Relaxed structures: W3MoSe3Te5

In W3MoSe3Te5, one W atom in 9 (next to 6 Se) was replaced by Sc, V or Nb. All runs used one cell of 36 atoms, in which the atoms and the lattice relaxed.

W3MoSe3Te5 (P3m1), relaxed in r2SCAN+rVV10:
{"group": "P3m1", "cell": {"a": 3.443, "c": 27.668}, "sites": [["Mo", "1a", 0, 0, 0.3728], ["Se", "1a", 0, 0, 0.0539], ["Se", "1c", "2/3", "1/3", 0.8211], ["Se", "1c", "2/3", "1/3", 0.938], ["Te", "1a", 0, 0, 0.1786], ["Te", "1a", 0, 0, 0.5665], ["Te", "1a", 0, 0, 0.6994], ["Te", "1c", "2/3", "1/3", 0.3066], ["Te", "1c", "2/3", "1/3", 0.439], ["W", "1a", 0, 0, 0.8795], ["W", "1c", "2/3", "1/3", 0.1118], ["W", "1c", "2/3", "1/3", 0.6329]]}

W3MoSe3Te5 (P3m1), relaxed in rVV10:
{"group": "P3m1", "cell": {"a": 3.501, "c": 27.746}, "sites": [["Mo", "1a", 0, 0, 0.3727], ["Se", "1a", 0, 0, 0.0526], ["Se", "1c", "2/3", "1/3", 0.8203], ["Se", "1c", "2/3", "1/3", 0.939], ["Te", "1a", 0, 0, 0.1792], ["Te", "1a", 0, 0, 0.5658], ["Te", "1a", 0, 0, 0.7006], ["Te", "1c", "2/3", "1/3", 0.3056], ["Te", "1c", "2/3", "1/3", 0.4398], ["W", "1a", 0, 0, 0.8796], ["W", "1c", "2/3", "1/3", 0.1114], ["W", "1c", "2/3", "1/3", 0.6332]]}

Sc substituting for W (next to 6 Se) in W3MoSe3Te5 (P3m1), 1 in 9, relaxed in r2SCAN+rVV10:
{"group": "P31m", "cell": {"a": 6.052, "c": 27.328}, "sites": [["Mo", "1a", 0, 0, 0.6271], ["Mo", "2b", "1/3", "2/3", 0.6271], ["Sc", "1a", 0, 0, 0.1207], ["Se", "1a", 0, 0, 0.9473], ["Se", "2b", "1/3", "2/3", 0.9472], ["Se", "3c", 0, 0.3556, 0.18], ["Se", "3c", 0, 0.3566, 0.0617], ["Te", "1a", 0, 0, 0.2992], ["Te", "1a", 0, 0, 0.4321], ["Te", "1a", 0, 0, 0.8225], ["Te", "2b", "1/3", "2/3", 0.2993], ["Te", "2b", "1/3", "2/3", 0.4322], ["Te", "2b", "1/3", "2/3", 0.8225], ["Te", "3c", 0, 0.3333, 0.5607], ["Te", "3c", 0, "1/3", 0.6933], ["W", "2b", "1/3", "2/3", 0.121], ["W", "3c", 0, 0.3333, 0.8894], ["W", "3c", 0, 0.3336, 0.3657]]}

Sc substituting for W (next to 6 Se) in W3MoSe3Te5 (P3m1), 1 in 9, relaxed in rVV10:
{"group": "P31m", "cell": {"a": 6.147, "c": 27.44}, "sites": [["Mo", "1a", 0, 0, 0.6273], ["Mo", "2b", "1/3", "2/3", 0.6273], ["Sc", "1a", 0, 0, 0.1203], ["Se", "1a", 0, 0, 0.9483], ["Se", "2b", "1/3", "2/3", 0.9481], ["Se", "3c", 0, 0.354, 0.1805], ["Se", "3c", 0, 0.3554, 0.0607], ["Te", "1a", 0, 0, 0.2981], ["Te", "1a", 0, 0, 0.433], ["Te", "1a", 0, 0, 0.8217], ["Te", "2b", "1/3", "2/3", 0.2983], ["Te", "2b", "1/3", "2/3", 0.4331], ["Te", "2b", "1/3", "2/3", 0.8217], ["Te", "3c", 0, 0.3333, 0.6944], ["Te", "3c", 0, 0.3333, 0.5601], ["W", "2b", "1/3", "2/3", 0.1207], ["W", "3c", 0, 0.3333, 0.8896], ["W", "3c", 0, 0.3334, 0.3656]]}

V substituting for W (next to 6 Se) in W3MoSe3Te5 (P3m1), 1 in 9, spin-polarized, relaxed in r2SCAN+rVV10:
{"group": "P31m", "cell": {"a": 5.978, "c": 27.452}, "sites": [["Mo", "1a", 0, 0, 0.6271], ["Mo", "2b", "1/3", "2/3", 0.6271], ["Se", "1a", 0, 0, 0.948], ["Se", "2b", "1/3", "2/3", 0.9481], ["Se", "3c", 0, 0.3294, 0.1784], ["Se", "3c", 0, 0.3295, 0.0632], ["Te", "1a", 0, 0, 0.2985], ["Te", "1a", 0, 0, 0.4319], ["Te", "1a", 0, 0, 0.8227], ["Te", "2b", "1/3", "2/3", 0.2982], ["Te", "2b", "1/3", "2/3", 0.4321], ["Te", "2b", "1/3", "2/3", 0.8227], ["Te", "3c", 0, 0.3333, 0.5605], ["Te", "3c", 0, 0.3333, 0.6937], ["V", "1a", 0, 0, 0.1208], ["W", "2b", "1/3", "2/3", 0.1208], ["W", "3c", 0, 0.3335, 0.8899], ["W", "3c", 0, 0.3338, 0.3652]]}

V substituting for W (next to 6 Se) in W3MoSe3Te5 (P3m1), 1 in 9, spin-polarized, relaxed in rVV10:
{"group": "P31m", "cell": {"a": 6.076, "c": 27.55}, "sites": [["Mo", "1a", 0, 0, 0.6272], ["Mo", "2b", "1/3", "2/3", 0.6272], ["Se", "1a", 0, 0, 0.9489], ["Se", "2b", "1/3", "2/3", 0.9491], ["Se", "3c", 0, 0.3289, 0.179], ["Se", "3c", 0, 0.3289, 0.0623], ["Te", "1a", 0, 0, 0.2975], ["Te", "1a", 0, 0, 0.4327], ["Te", "1a", 0, 0, 0.822], ["Te", "2b", "1/3", "2/3", 0.2972], ["Te", "2b", "1/3", "2/3", 0.4329], ["Te", "2b", "1/3", "2/3", 0.8219], ["Te", "3c", 0, 0.3333, 0.5597], ["Te", "3c", 0, 0.3333, 0.6947], ["V", "1a", 0, 0, 0.1207], ["W", "2b", "1/3", "2/3", 0.1207], ["W", "3c", 0, 0.3336, 0.8901], ["W", "3c", 0, 0.3342, 0.3651]]}

Nb substituting for W (next to 6 Se) in W3MoSe3Te5 (P3m1), 1 in 9, spin-polarized, relaxed in r2SCAN+rVV10:
{"group": "P31m", "cell": {"a": 5.994, "c": 27.546}, "sites": [["Mo", "1a", 0, 0, 0.6271], ["Mo", "2b", "1/3", "2/3", 0.6271], ["Nb", "1a", 0, 0, 0.1208], ["Se", "1a", 0, 0, 0.9467], ["Se", "2b", "1/3", "2/3", 0.9467], ["Se", "3c", 0, 0.3408, 0.1796], ["Se", "3c", 0, 0.341, 0.062], ["Te", "1a", 0, 0, 0.2997], ["Te", "1a", 0, 0, 0.4328], ["Te", "1a", 0, 0, 0.8219], ["Te", "2b", "1/3", "2/3", 0.2998], ["Te", "2b", "1/3", "2/3", 0.4328], ["Te", "2b", "1/3", "2/3", 0.822], ["Te", "3c", 0, "1/3", 0.6933], ["Te", "3c", 0, 0.3333, 0.5608], ["W", "2b", "1/3", "2/3", 0.1208], ["W", "3c", 0, 0.3331, 0.3663], ["W", "3c", 0, 0.3332, 0.8888]]}

Nb substituting for W (next to 6 Se) in W3MoSe3Te5 (P3m1), 1 in 9, spin-polarized, relaxed in rVV10:
{"group": "P31m", "cell": {"a": 6.093, "c": 27.591}, "sites": [["Mo", "1a", 0, 0, 0.6272], ["Mo", "2b", "1/3", "2/3", 0.6272], ["Nb", "1a", 0, 0, 0.1207], ["Se", "1a", 0, 0, 0.948], ["Se", "2b", "1/3", "2/3", 0.9479], ["Se", "3c", 0, 0.3402, 0.1804], ["Se", "3c", 0, 0.3406, 0.061], ["Te", "1a", 0, 0, 0.2984], ["Te", "1a", 0, 0, 0.4336], ["Te", "1a", 0, 0, 0.8212], ["Te", "2b", "1/3", "2/3", 0.2985], ["Te", "2b", "1/3", "2/3", 0.4335], ["Te", "2b", "1/3", "2/3", 0.8213], ["Te", "3c", 0, "1/3", 0.6944], ["Te", "3c", 0, 0.3333, 0.5599], ["W", "2b", "1/3", "2/3", 0.1208], ["W", "3c", 0, 0.333, 0.366], ["W", "3c", 0, 0.3332, 0.8892]]}
